Relaxed structures: Ir3Co5

In Ir3Co5, every Ir atom was replaced by Mn, Fe or Ag. Each began in the structure of Ir3Co5, and the atoms and the lattice relaxed within its symmetry.

Fe3Co5 (Pmm2), held on the lattice of Ir3Co5, spin-polarized, relaxed in PBEsol (VASP):
{"group": "Pmm2", "cell": {"a": 2.613, "b": 8.203, "c": 4.398}, "sites": [["Co", "1a", 0, 0, 0.129], ["Co", "1b", 0, 0.5, 0.2975], ["Co", "1c", 0.5, 0, 0.6385], ["Co", "2g", 0, 0.2502, 0.7841], ["Fe", "1d", 0.5, 0.5, 0.7975], ["Fe", "2h", 0.5, 0.2446, 0.2847]]}
